Monoclinic AuCo2AlO4 from first principles

AuCo2AlO4 was built from CuCo2AlO4 (C2/m; itself made from PtCoO2 by substitution) by replacing Cu by Au.

Method
The geometry is from PBEsol (VASP, 520 eV cutoff) under symmetry constraints. Values from the machine-learned potential MACE-MPA-0 follow a separate relaxation.

Computing times, on virtual CPUs of a shared server
Method | k-points | One run
PBEsol (VASP) | 12×7×12 | 2.5 min on 2 CPUs
r2SCAN (VASP) | 12×7×12 | 4.8 min on 8 CPUs
MACE-MPA-0 | n/a | under 1 s on 1 CPU
One run is the wall time to compute the 8-atom cell from scratch, at fixed geometry with those k-points, plus any analysis of its bands, orbitals and charges, which differs between methods.

The density of states is a broadened average over interpolated bands, and can be 20% or more from the value at the Fermi level itself. The properties listed below are for a state with no moment on Co.

Properties
Formation energy (eV/atom): PBEsol gives −1.083
Volume per atom (Å³): PBEsol gives 10.32, MACE-MPA-0 gives 12.02
Bulk modulus (GPa): MACE-MPA-0 gives 90
Density of states at E_F (states/eV per atom): PBEsol gives 0.36

It has no band gap in PBEsol.

Stability
At 0 K, MACE-MPA-0 finds it unstable, with imaginary vibration at the zone centre (down to 150i cm⁻¹).

Structure
The crystal is monoclinic (C2/m). Its primitive cell in fractional coordinates:
a, b, c = 2.871, 4.834, 6.174 Å; α, β, γ = 97.66°, 103.44°, 90°
O 0.3369 0.445 0.6739
O 0.1734 0.0612 0.3468
O 0.8266 0.9388 0.6532
O 0.6631 0.555 0.3261
Al 0.5 0.5 0
Co 0.7519 0.2538 0.5037
Co 0.2481 0.7462 0.4963
Au 0 0 0